Orthorhombic SnHg2Cd2S5 from first principles

SnHg2Cd2S5 was modelled from MgHg2Zn2Te5 (Imm2; itself made from MgHg4Te5 by substitution) by replacing Te by S, then replacing Zn by Cd, then replacing Mg by Sn.

Our DFT code relaxed the cell in HSE06, with our DFT code's soft PAW datasets, plane waves to 420 eV, Gaussian smearing of 0.02 eV, and energies, forces and stresses corrected to twice the k-points along each axis by r2SCAN's change. A copy was also relaxed with r2SCAN (our DFT code) and the machine-learned potential PET-OMAD-S.

Computing times, on virtual CPUs of a shared AMD EPYC server
Method | k-points | One run
HSE06 (our DFT code) | 4×4×4 | 2 min on 2 CPUs
r2SCAN (our DFT code) | 6×6×6 | 2.2 min on 1 CPU
r2SCAN-L (VASP) | 6×6×6 | not given
LAK (VASP) | 6×6×6 | not given
DD-PBE0 (VASP) | 3×3×3 | not given
PET-OMAD-S | n/a | under 1 s on 1 CPU
One run is the wall time to compute the 10-atom cell from scratch, at fixed geometry with those k-points, plus any analysis of its bands, orbitals and charges, which differs between methods. One run of DD-PBE0 (VASP) leaves out the run for its permittivity. Semilocal runs correct the energies, forces and stresses of HSE06 (our DFT code) for a coarse k-mesh, and a single run's time leaves them out.

A machine-learned potential finds that this structure, once disturbed, distorts and gains at least 32 meV per atom. Spin-orbit coupling is left out of the properties listed below, though the crystal holds Hg. The formation energy's elemental references include the S8 molecule. The HSE06 k-mesh is coarse, which can put its gap about 0.05 eV off.

The crystal is orthorhombic (Imm2). Its primitive cell in POSCAR format:
SnHg2Cd2S5
1.0
0 -4.2267 0
-4.2273 0 0
2.1137 -2.1134 -15.2491
Sn Cd S Hg
1 2 5 2
Direct
0.5004 0.4996 0.9993
0.702 0.298 0.596
0.1078 0.8922 0.7845
0.7491 0.7509 0.5018
0.1549 0.3451 0.6902
0.5603 0.9397 0.8794
0.9409 0.5591 0.1182
0.3449 0.1551 0.3102
0.8927 0.1073 0.2145
0.297 0.703 0.406

Method | Band gap (eV) | Formation energy (eV/atom) | Volume per atom (Å³) | Harmonic-mean electron mass (m_e)
HSE06 | 0.90 | −0.412 | 27.25 | n/a
r2SCAN | 0.46 | −0.429 | 27.19 | 0.192
PET-OMAD-S | n/a | −0.343 | 26.48 | n/a

In HSE06 the gap is indirect. LDA in the program Quantum ESPRESSO disagrees on the band gap, giving 0.15 eV.

At 0 K, HSE06 finds it unstable, with imaginary vibration at the zone centre (down to 43i cm⁻¹).